Magnetic moments of K2LiMnF6 (I4/mmm)

The starting structure is Materials Project mp-1111670.

Method
VASP relaxed the atoms and the lattice in PBE+U, with PBE PAW potentials (Li_sv, F, K_sv, Mn_pv), a 520 eV cutoff, Gaussian smearing of 0.05 eV, U = 3.9 eV on Mn d and 4×4×3 k-points along the computed cell's own vectors. r2SCAN was run once at that geometry, with no U, from the same starting spins. The spins are collinear and spin–orbit coupling is left out, so no moment has an orbital part. An atom's moment is the part within a sphere round it, so the atoms' moments needn't add up to the cell's. In a test, such moments on V to Ni lay typically 0.2 to 0.4 μB from measured ordered moments. In a test, a search of spin orders like the one below ended with antiparallel spins for three in four known antiferromagnets, and with parallel ones for seven in eight ferromagnets.

Computing times, on virtual CPUs of a shared Intel Xeon server
Method | k-points | Work | Runs | Total CPU time
PBE+U (VASP) | 4×4×3 | 1 cell of 20 atoms, relaxed | 11 | 2.6 h
r2SCAN (VASP) | 4×4×3 | 1 cell of 20 atoms, fixed geometry | 1 | 38 min
A total includes any relaxation, mostly from another method's geometry, and further runs for band edges, spin states, other properties or references, whose cells and meshes can differ.

A machine-learned potential finds that the relaxed structure, once disturbed, distorts and gains about 14 meV per atom or more. The PBE+U formation energy is against the pure elements, each relaxed by the same method but with no U on Mn. It includes the fitted corrections of Wang et al. (2021) that the Materials Project uses: −0.462 eV for each F and −1.668 eV for each Mn. In a test on known compounds, such values lay typically 0.05 eV per atom from measured enthalpies, and over 0.18 in one case of ten. It doesn't show whether the crystal is stable against other compounds.

Results
Property | Method and value
Net spin moment of the 20-atom cell | PBE+U gives 0.00 μB, r2SCAN gives 0.00 μB
Formation energy | PBE+U gives −3.032 eV/atom
Volume | PBE+U gives 13.56 Å³ per atom

In PBE+U the state given has antiparallel spins that cancel, and a gap at the computed k-points. Its spins started with sizes of 5 μB on Mn. The cell was doubled to hold this order. The crystal was first relaxed from a start with parallel spins, and two other patterns of signs were then tried at that geometry. The lower lay 197 meV per atom of Mn below the first state, so it was relaxed in its turn and is the one given. The first had parallel spins, with a net moment of 8.00 μB for this cell. An order that wasn't tried may lie lower. The relaxation kept the symmetry of the atoms and their starting spins. Any distortions of under 0.02 Å were then averaged out. The crystal started in the space group Fm-3m and ended in I4/mmm. That change may belong to this one state at 0 K, and need not be seen in a sample.

Structure
The crystal is tetragonal (I4/mmm). Its 20-atom cell in JSON:
{"lattice_angstrom": [[0.0, 4.0927, -4.0927], [0.0, -4.0927, -4.0927], [-8.0944, 0.0, 0.0]], "species": ["Li", "Li", "F", "F", "F", "F", "F", "F", "F", "F", "F", "F", "F", "F", "K", "K", "K", "K", "Mn", "Mn"], "fractional": [[0.0, 0.0, 0.5], [0.5, 0.5, 0.0], [0.2528, 0.2528, 0.5], [0.0, 0.0, 0.2307], [0.7472, 0.7472, 0.5], [0.7472, 0.2528, 0.5], [0.2528, 0.7472, 0.5], [0.0, 0.0, 0.7693], [0.7528, 0.7528, 0.0], [0.5, 0.5, 0.7307], [0.2472, 0.2472, 0.0], [0.2472, 0.7528, 0.0], [0.7528, 0.2472, 0.0], [0.5, 0.5, 0.2693], [0.0, 0.5, 0.75], [0.0, 0.5, 0.25], [0.5, 0.0, 0.25], [0.5, 0.0, 0.75], [0.0, 0.0, 0.0], [0.5, 0.5, 0.5]]}

Spin moments in μB, in the same order of atoms:
PBE+U: 0.00 0.00 −0.03 −0.01 −0.03 −0.03 −0.03 −0.01 0.03 0.01 0.03 0.03 0.03 0.01 0.00 0.00 0.00 0.00 3.81 −3.81
r2SCAN: 0.00 0.00 −0.04 0.00 −0.04 −0.04 −0.04 0.00 0.04 0.00 0.04 0.04 0.04 0.00 0.00 0.00 0.00 0.00 3.72 −3.72